Relaxed structures: Cd6ZnS7

Shear strain was applied to Cd6ZnS7 between [100] and [010]. The strain is the decrease of the right angle between them, in hundredths of a radian. Indices refer to the conventional cell of the ordered crystal (Cm). On the cubic axes of the simpler crystal in which Zn and Cd aren't told apart, [010] is of the type <110> and [100] is of the type <611>. Only the atoms relaxed in the strained cells.

Cd6ZnS7 (Cm), +1.12% shear strain between [100] and [010], relaxed in PBEsol (VASP):
14
Lattice="-0.0229 -4.0649 -0.0001 -8.909 -2.0827 -0.0003 3.7509 0.021 -9.2583" pbc="T T T"
S 2.187 -2.016 -9.007
Cd -1.867 -4.081 -8.028
S -3.301 -2.042 -7.658
Cd 1.346 -2.035 -6.623
S -0.094 -4.06 -6.233
Cd -4.172 -2.064 -5.291
S -5.636 -4.09 -5.006
Cd -0.979 -4.081 -3.873
S -2.412 -2.042 -3.48
Cd -6.473 -4.107 -2.633
S -7.909 -2.069 -2.289
Zn -3.286 -2.049 -1.319
S -4.503 -4.079 -1.041
Cd -0.105 -4.076 -0.015

Cd6ZnS7 (Cm), +2.25% shear strain between [100] and [010], relaxed in PBEsol (VASP):
14
Lattice="-0.0459 -4.0649 -0.0001 -8.9204 -2.1329 -0.0003 3.7509 0.0422 -9.2583" pbc="T T T"
S 2.176 -2 -9.007
Cd -1.89 -4.096 -8.028
S -3.313 -2.051 -7.658
Cd 1.334 -2.037 -6.623
S -0.117 -4.055 -6.233
Cd -4.183 -2.095 -5.291
S -5.659 -4.114 -5.006
Cd -1.002 -4.098 -3.873
S -2.423 -2.052 -3.48
Cd -6.496 -4.15 -2.633
S -7.921 -2.106 -2.289
Zn -3.297 -2.065 -1.319
S -4.526 -4.092 -1.041
Cd -0.082 -0.023 -0.015

Cd6ZnS7 (Cm), +3.38% shear strain between [100] and [010], relaxed in PBEsol (VASP):
14
Lattice="-0.0689 -4.0649 -0.0001 -8.9319 -2.1832 -0.0003 3.7509 0.0634 -9.2583" pbc="T T T"
S 2.164 -1.985 -9.007
Cd -1.912 -4.111 -8.028
S -3.325 -2.061 -7.658
Cd 1.323 -2.038 -6.622
S -0.141 -4.049 -6.233
Cd -4.195 -2.125 -5.292
S -5.682 -4.138 -5.006
Cd -1.025 -4.115 -3.873
S -2.435 -2.062 -3.481
Cd -6.519 -4.192 -2.633
S -8.002 -6.207 -2.289
Zn -3.308 -2.083 -1.319
S -4.549 -4.107 -1.041
Cd -0.082 -0.035 -0.015
